Relaxed structures: MgZnTe2

Films of MgZnTe2 with (11-20) faces were cut to different thicknesses. Each has the bulk's composition, and bare surfaces. The in-plane lattice was held at the bulk's, and all atoms relaxed.

The (11-20) surface of MgZnTe2 (P3m1), 4.5 Å film, relaxed in PBE (VASP):
16
Lattice="14.7724 0 0 0 7.7426 0 0 0 15.2357" pbc="T T F"
Te 1.091 3.761 6.199
Te 4.845 6.522 6.199
Te 8.397 3.983 6.403
Te 12.02 6.382 6.381
Mg 3.601 4.299 7.227
Zn 7.229 6.184 7.221
Zn 10.845 4.222 7.289
Mg 14.597 5.941 7.289
Zn 10.845 0.35 7.946
Mg 14.597 2.069 7.946
Mg 3.601 0.428 8.009
Zn 7.229 2.312 8.015
Te 8.397 0.112 8.833
Te 12.02 2.511 8.855
Te 4.845 2.651 9.036
Te 1.091 7.632 9.037

The (11-20) surface of MgZnTe2 (P3m1), 6.7 Å film, relaxed in PBE (VASP):
24
Lattice="14.7724 0 0 0 7.7426 0 0 0 17.4714" pbc="T T F"
Te 0.939 3.657 6.237
Te 4.797 6.623 6.263
Te 8.343 3.788 6.435
Te 11.871 6.583 6.402
Mg 3.54 4.264 6.854
Mg 14.518 6.019 6.894
Zn 7.216 6.064 7.039
Zn 10.814 4.302 7.078
Te 8.369 0.04 8.736
Mg 0.159 2.62 8.736
Te 4.792 2.628 8.736
Te 12.01 2.578 8.736
Zn 7.548 2.691 8.736
Te 1.06 7.652 8.736
Mg 3.96 7.662 8.736
Zn 11.131 7.67 8.736
Zn 10.814 4.302 10.393
Zn 7.216 6.064 10.432
Mg 3.54 4.264 10.617
Mg 14.518 6.019 10.578
Te 8.343 3.788 11.036
Te 11.871 6.583 11.07
Te 0.939 3.657 11.235
Te 4.797 6.623 11.208

The (11-20) surface of MgZnTe2 (P3m1), 8.9 Å film, relaxed in PBE (VASP):
32
Lattice="14.7724 0 0 0 7.7426 0 0 0 19.7071" pbc="T T F"
Te 0.924 3.719 6.155
Te 4.8 6.579 6.19
Te 11.847 6.542 6.411
Te 8.33 3.815 6.461
Mg 3.484 4.303 6.964
Mg 14.459 5.984 7.043
Zn 7.18 6.065 7.114
Zn 10.778 4.3 7.189
Mg 0.08 2.577 8.543
Mg 3.886 7.71 8.554
Zn 7.497 2.648 8.683
Zn 11.079 7.704 8.667
Te 8.349 0.037 8.776
Te 4.777 2.62 8.761
Te 11.979 2.565 8.792
Te 1.032 7.678 8.779
Te 1.032 3.806 10.928
Te 8.349 3.908 10.931
Te 11.979 6.437 10.915
Te 4.777 6.491 10.946
Zn 11.079 3.832 11.04
Zn 7.497 6.519 11.024
Mg 3.886 3.839 11.153
Mg 0.08 6.448 11.164
Zn 10.778 0.429 12.518
Zn 7.18 2.193 12.593
Mg 3.484 0.431 12.743
Mg 14.459 2.112 12.664
Te 8.33 7.686 13.247
Te 11.847 2.671 13.296
Te 4.8 2.707 13.517
Te 0.924 7.59 13.553

The (11-20) surface of MgZnTe2 (P3m1), 11.2 Å film, relaxed in PBE (VASP):
40
Lattice="14.7724 0 0 0 7.7426 0 0 0 21.9427" pbc="T T F"
Te 0.893 3.699 6.162
Te 4.792 6.595 6.199
Te 11.806 6.554 6.446
Te 8.309 3.805 6.49
Mg 3.468 4.304 6.895
Mg 14.436 5.989 6.971
Zn 7.164 6.061 7.122
Zn 10.755 4.3 7.196
Mg 0.054 2.593 8.584
Mg 3.883 7.7 8.585
Te 4.77 2.609 8.668
Zn 7.486 2.645 8.725
Te 1.029 7.698 8.661
Zn 11.053 7.7 8.724
Te 8.331 0.038 8.787
Te 11.961 2.556 8.782
Te 0.968 3.822 10.971
Mg 3.797 3.85 10.971
Te 8.359 3.879 10.971
Zn 11.08 3.869 10.971
Mg 0.028 6.47 10.971
Te 4.775 6.478 10.971
Zn 7.479 6.457 10.971
Te 11.945 6.46 10.971
Te 8.331 0.038 13.156
Zn 7.486 2.645 13.218
Te 11.961 2.556 13.161
Zn 11.053 7.7 13.219
Te 4.77 2.609 13.274
Te 1.029 7.698 13.282
Mg 0.054 2.593 13.359
Mg 3.883 7.7 13.358
Zn 10.755 4.3 14.746
Zn 7.164 6.061 14.82
Mg 3.468 4.304 15.048
Mg 14.436 5.989 14.972
Te 8.309 3.805 15.452
Te 11.806 6.554 15.497
Te 4.792 6.595 15.743
Te 0.893 3.699 15.78
